Relaxed structures: MgZnS2

A uniaxial stress strained MgZnS2 along [1-100]. Positive strain is tensile. The atoms and the rest of the lattice relaxed, so that the only stress is the imposed one.

MgZnS2 (P3m1), relaxed in r2SCAN (our DFT code):
{"group": "P3m1", "cell": {"a": 3.91, "c": 6.383}, "sites": [["Mg", "1a", 0, 0, 0.9989], ["S", "1a", 0, 0, 0.6133], ["S", "1b", "1/3", "2/3", 0.1309], ["Zn", "1b", "1/3", "2/3", 0.4968]]}

MgZnS2 (P3m1), relaxed in PBEsol+U (VASP):
{"group": "P3m1", "cell": {"a": 3.874, "c": 6.343}, "sites": [["Mg", "1a", 0, 0, 0.9975], ["S", "1a", 0, 0, 0.6105], ["S", "1b", "1/3", "2/3", 0.1346], ["Zn", "1b", "1/3", "2/3", 0.4972]]}

MgZnS2 (P3m1), relaxed in MS1 (VASP):
{"group": "P3m1", "cell": {"a": 3.931, "c": 6.387}, "sites": [["Mg", "1a", 0, 0, 0.9988], ["S", "1a", 0, 0, 0.613], ["S", "1b", "1/3", "2/3", 0.1289], ["Zn", "1b", "1/3", "2/3", 0.4992]]}

MgZnS2 (P3m1), relaxed in vdW-DF-cx (SIESTA):
{"group": "P3m1", "cell": {"a": 3.943, "c": 6.432}, "sites": [["Mg", "1a", 0, 0, 0.9989], ["S", "1a", 0, 0, 0.6129], ["S", "1b", "1/3", "2/3", 0.1309], ["Zn", "1b", "1/3", "2/3", 0.4971]]}

MgZnS2 (P3m1), +1% uniaxial strain along [1-100], relaxed in r2SCAN (our DFT code):
{"group": "Cm", "cell": {"a": 6.84, "b": 3.894, "c": 6.369, "beta": 90.02}, "sites": [["Mg", "2a", 0, 0, 0.0005], ["S", "2a", 0.1687, 0.5, 0.8697], ["S", "2a", 0.4982, 0.5, 0.3871], ["Zn", "2a", 0.1664, 0.5, 0.5028]]}

MgZnS2 (P3m1), +1% uniaxial strain along [1-100], relaxed in PBEsol (our DFT code):
{"group": "Cm", "cell": {"a": 6.807, "b": 3.876, "c": 6.349, "beta": 90.03}, "sites": [["Mg", "2a", 0.0001, 0, 0.0012], ["S", "2a", 0.1689, 0.5, 0.8681], ["S", "2a", 0.4981, 0.5, 0.3885], ["Zn", "2a", 0.1663, 0.5, 0.5024]]}

MgZnS2 (P3m1), +1% uniaxial strain along [1-100], relaxed in PBEsol+U (VASP):
{"group": "Cm", "cell": {"a": 6.776, "b": 3.858, "c": 6.327, "beta": 90.03}, "sites": [["Mg", "2a", 0.0001, 0, 0.0018], ["S", "2a", 0.1689, 0.5, 0.866], ["S", "2a", 0.4981, 0.5, 0.3899], ["Zn", "2a", 0.1662, 0.5, 0.5024]]}

MgZnS2 (P3m1), +1% uniaxial strain along [1-100], relaxed in MS1 (VASP):
{"group": "Cm", "cell": {"a": 6.877, "b": 3.919, "c": 6.369, "beta": 90.02}, "sites": [["Mg", "2a", 0.4995, 0.5, 0.9994], ["S", "2a", 0.1681, 0.5, 0.1283], ["S", "2a", 0.4989, 0.5, 0.6124], ["Zn", "2a", 0.1669, 0.5, 0.4998]]}

MgZnS2 (P3m1), +1% uniaxial strain along [1-100], relaxed in vdW-DF-cx (SIESTA):
{"group": "Cm", "cell": {"a": 6.898, "b": 3.924, "c": 6.416, "beta": 90.05}, "sites": [["Mg", "2a", 0.0004, 0, 0.0005], ["S", "2a", 0.1692, 0.5, 0.8697], ["S", "2a", 0.4977, 0.5, 0.3875], ["Zn", "2a", 0.166, 0.5, 0.5024]]}

MgZnS2 (P3m1), +2% uniaxial strain along [1-100], relaxed in r2SCAN (our DFT code):
{"group": "Cm", "cell": {"a": 6.908, "b": 3.88, "c": 6.353, "beta": 90.04}, "sites": [["Mg", "2a", 0.0001, 0, 0.9999], ["S", "2a", 0.1706, 0.5, 0.8703], ["S", "2a", 0.4966, 0.5, 0.3875], ["Zn", "2a", 0.1661, 0.5, 0.5024]]}

MgZnS2 (P3m1), +2% uniaxial strain along [1-100], relaxed in PBEsol (our DFT code):
{"group": "Cm", "cell": {"a": 6.875, "b": 3.861, "c": 6.332, "beta": 90.05}, "sites": [["Mg", "2a", 0.0002, 0, 0.0005], ["S", "2a", 0.1709, 0.5, 0.8687], ["S", "2a", 0.4963, 0.5, 0.3889], ["Zn", "2a", 0.1659, 0.5, 0.502]]}

MgZnS2 (P3m1), +2% uniaxial strain along [1-100], relaxed in PBEsol+U (VASP):
{"group": "Cm", "cell": {"a": 6.843, "b": 3.843, "c": 6.311, "beta": 90.05}, "sites": [["Mg", "2a", 0.0002, 0, 0.0011], ["S", "2a", 0.1709, 0.5, 0.8667], ["S", "2a", 0.4964, 0.5, 0.3903], ["Zn", "2a", 0.1659, 0.5, 0.502]]}

MgZnS2 (P3m1), +2% uniaxial strain along [1-100], relaxed in MS1 (VASP):
{"group": "Cm", "cell": {"a": 6.945, "b": 3.907, "c": 6.351, "beta": 90.02}, "sites": [["Mg", "2a", 0.4994, 0.5, 0.0001], ["S", "2a", 0.1698, 0.5, 0.1275], ["S", "2a", 0.4975, 0.5, 0.6121], ["Zn", "2a", 0.1667, 0.5, 0.5002]]}

MgZnS2 (P3m1), +2% uniaxial strain along [1-100], relaxed in vdW-DF-cx (SIESTA):
{"group": "Cm", "cell": {"a": 6.967, "b": 3.909, "c": 6.398, "beta": 90.06}, "sites": [["Mg", "2a", 0.0005, 0, 0.9999], ["S", "2a", 0.1712, 0.5, 0.8704], ["S", "2a", 0.4959, 0.5, 0.388], ["Zn", "2a", 0.1657, 0.5, 0.5018]]}

MgZnS2 (P3m1), +3% uniaxial strain along [1-100], relaxed in r2SCAN (our DFT code):
{"group": "Cm", "cell": {"a": 6.976, "b": 3.866, "c": 6.336, "beta": 90.06}, "sites": [["Mg", "2a", 0, 0, 0.9992], ["S", "2a", 0.1724, 0.5, 0.871], ["S", "2a", 0.4951, 0.5, 0.3879], ["Zn", "2a", 0.1658, 0.5, 0.502]]}

MgZnS2 (P3m1), +3% uniaxial strain along [1-100], relaxed in PBEsol (our DFT code):
{"group": "Cm", "cell": {"a": 6.942, "b": 3.847, "c": 6.315, "beta": 90.07}, "sites": [["Mg", "2a", 0.0003, 0, 0.9998], ["S", "2a", 0.1728, 0.5, 0.8695], ["S", "2a", 0.4947, 0.5, 0.3893], ["Zn", "2a", 0.1655, 0.5, 0.5015]]}

MgZnS2 (P3m1), +3% uniaxial strain along [1-100], relaxed in PBEsol+U (VASP):
{"group": "Cm", "cell": {"a": 6.91, "b": 3.83, "c": 6.293, "beta": 90.07}, "sites": [["Mg", "2a", 0.0002, 0, 0.0004], ["S", "2a", 0.1727, 0.5, 0.8674], ["S", "2a", 0.4949, 0.5, 0.3907], ["Zn", "2a", 0.1655, 0.5, 0.5016]]}

MgZnS2 (P3m1), +3% uniaxial strain along [1-100], relaxed in MS1 (VASP):
{"group": "Cm", "cell": {"a": 7.013, "b": 3.894, "c": 6.336, "beta": 90.05}, "sites": [["Mg", "2a", 0.4999, 0.5, 0.999], ["S", "2a", 0.1718, 0.5, 0.8729], ["S", "2a", 0.4958, 0.5, 0.3881], ["Zn", "2a", 0.1659, 0.5, 0.5002]]}

MgZnS2 (P3m1), +3% uniaxial strain along [1-100], relaxed in vdW-DF-cx (SIESTA):
{"group": "Cm", "cell": {"a": 7.035, "b": 3.898, "c": 6.378, "beta": 90.09}, "sites": [["Mg", "2a", 0.0006, 0, 0.9992], ["S", "2a", 0.173, 0.5, 0.8711], ["S", "2a", 0.4944, 0.5, 0.3885], ["Zn", "2a", 0.1653, 0.5, 0.5013]]}

MgZnS2 (P3m1), +3% uniaxial strain along [1-100], other dimensions held, relaxed in r2SCAN (our DFT code):
{"group": "Cm", "cell": {"a": 6.976, "b": 3.91, "c": 6.384, "beta": 90.0}, "sites": [["Mg", "2a", 0.5, 0.5, 0.9991], ["S", "2a", 0.1708, 0.5, 0.8707], ["S", "2a", 0.4967, 0.5, 0.3877], ["Zn", "2a", 0.1659, 0.5, 0.5025]]}

MgZnS2 (P3m1), +3% uniaxial strain along [1-100], other dimensions held, relaxed in PBEsol (our DFT code):
{"group": "Cm", "cell": {"a": 6.942, "b": 3.891, "c": 6.364, "beta": 90.0}, "sites": [["Mg", "2a", 0.0001, 0, 0.9998], ["S", "2a", 0.171, 0.5, 0.8691], ["S", "2a", 0.4964, 0.5, 0.3891], ["Zn", "2a", 0.1658, 0.5, 0.5021]]}

MgZnS2 (P3m1), +3% uniaxial strain along [1-100], other dimensions held, relaxed in PBEsol+U (VASP):
{"group": "Cm", "cell": {"a": 6.91, "b": 3.873, "c": 6.343, "beta": 90.0}, "sites": [["Mg", "2a", 0.5, 0.5, 0.0003], ["S", "2a", 0.1709, 0.5, 0.8671], ["S", "2a", 0.4966, 0.5, 0.3905], ["Zn", "2a", 0.1658, 0.5, 0.5022]]}

MgZnS2 (P3m1), +3% uniaxial strain along [1-100], other dimensions held, relaxed in MS1 (VASP):
{"group": "Cm", "cell": {"a": 7.013, "b": 3.931, "c": 6.387, "beta": 90.0}, "sites": [["Mg", "2a", 0.0002, 0, 0.9991], ["S", "2a", 0.1709, 0.5, 0.8726], ["S", "2a", 0.4967, 0.5, 0.3877], ["Zn", "2a", 0.1656, 0.5, 0.5007]]}

MgZnS2 (P3m1), +3% uniaxial strain along [1-100], other dimensions held, relaxed in vdW-DF-cx (SIESTA):
{"group": "Cm", "cell": {"a": 7.035, "b": 3.943, "c": 6.431, "beta": 90.0}, "sites": [["Mg", "2a", 0.0002, 0, 0.999], ["S", "2a", 0.1711, 0.5, 0.8708], ["S", "2a", 0.4962, 0.5, 0.3882], ["Zn", "2a", 0.1658, 0.5, 0.5021]]}
